Trigonal ScBi2RuO6 from first principles

ScBi2RuO6 was built from ScBi2FeO6 (R3; itself made from BiFeO3 by substitution) by replacing Fe by Ru.

How was it computed?
The geometry is from PBE (VASP, 520 eV cutoff) under symmetry constraints. Values from the machine-learned potential PET-OMat-S follow a separate relaxation.

Computing times, on virtual CPUs of a shared server
Method | k-points | One run
PBE (VASP) | 7×7×7 | 2.8 min on 4 CPUs
SCAN (VASP) | 7×7×7 | 4.8 min on 8 CPUs
PET-OMat-S | n/a | under 1 s on 1 CPU
One run is the wall time to compute the 10-atom cell from scratch, at fixed geometry with those k-points, plus any analysis of its bands, orbitals and charges, which differs between methods.

PBE often misses the gap of magnetic compounds like this one. The spins were started parallel, and another order may lie lower.

Where are the atoms?
The crystal is trigonal (R3). Its primitive cell in JSON:
{"lattice_angstrom": [[2.8636, 1.6533, 4.7228], [-2.8636, 1.6533, 4.7228], [0.0, -3.3066, 4.7228]], "species": ["O", "O", "O", "O", "O", "O", "Sc", "Ru", "Bi", "Bi"], "fractional": [[0.0462, 0.8755, 0.4335], [0.8755, 0.4335, 0.0462], [0.4335, 0.0462, 0.8755], [0.5478, 0.9365, 0.3865], [0.9365, 0.3865, 0.5478], [0.3865, 0.5478, 0.9365], [0.2208, 0.2208, 0.2208], [0.7124, 0.7124, 0.7124], [0.4954, 0.4954, 0.4954], [0.9994, 0.9994, 0.9994]]}

What does the calculation predict?
Property | Method and value
Formation energy (eV/atom) | PBE gives −1.619
Spin moment per atom (μB) | PBE gives 0.10
Volume per atom (Å³) | PBE gives 13.42, PET-OMat-S gives 13.42
Bulk modulus (GPa) | PET-OMat-S gives 114

It has no band gap in PBE, and the states at the Fermi level are mainly Ru d. Local-orbital PBE in the program CP2K has no result, as it didn't converge within the allowed steps.

What is known of its stability?
At 0 K, PET-OMat-S finds no imaginary vibration in a supercell of 80 atoms.